Relaxed structures: Zr3Co2Au

One point defect at a time was put into Zr3Co2Au: Zr-on-Co antisite; Zr vacancy (13-fold site). The perfect cell has 24 atoms. Its lattice was held, and the atoms relaxed.

Zr3Co2Au (P4/mmm), spin-polarized, relaxed in PBEsol (Quantum ESPRESSO):
{"group": "P4/mmm", "cell": {"a": 3.112, "c": 10.321}, "sites": [["Au", "1d", 0.5, 0.5, 0.5], ["Co", "2h", 0.5, 0.5, 0.1494], ["Zr", "1a", 0, 0, 0], ["Zr", "2g", 0, 0, 0.3069]]}

A neutral Zr-on-Co antisite in Zr3Co2Au (P4/mmm), 24-atom cell, spin-polarized, relaxed in PBEsol (Quantum ESPRESSO):
{"group": "I4mm", "cell": {"a": 6.224, "c": 20.643}, "sites": [["Au", "2a", 0, 0, 0.006], ["Au", "2a", 0, 0, 0.4939], ["Au", "4b", 0, 0.5, 0.0014], ["Co", "2a", 0, 0, 0.1749], ["Co", "2a", 0, 0, 0.6763], ["Co", "2a", 0, 0, 0.8188], ["Co", "4b", 0, 0.5, 0.1725], ["Co", "4b", 0, 0.5, 0.3242], ["Zr", "2a", 0, 0, 0.3345], ["Zr", "8c", 0.2379, 0.2379, 0.9067], ["Zr", "8c", 0.2465, 0.2465, 0.5958], ["Zr", "8c", 0.247, 0.247, 0.7474]]}

A neutral Zr vacancy (13-fold site) in Zr3Co2Au (P4/mmm), 24-atom cell, spin-polarized, relaxed in PBEsol (Quantum ESPRESSO):
{"group": "I4mm", "cell": {"a": 6.224, "c": 20.643}, "sites": [["Au", "8c", 0.2394, 0.2394, 0.2453], ["Co", "8c", 0.2286, 0.2286, 0.5752], ["Co", "8c", 0.2393, 0.2393, 0.9267], ["Zr", "2a", 0, 0, 0.02], ["Zr", "2a", 0, 0, 0.3444], ["Zr", "2a", 0, 0, 0.497], ["Zr", "2a", 0, 0, 0.6568], ["Zr", "2a", 0, 0, 0.8447], ["Zr", "4b", 0, 0.5, 0.0004], ["Zr", "4b", 0, 0.5, 0.1512], ["Zr", "4b", 0, 0.5, 0.3459]]}
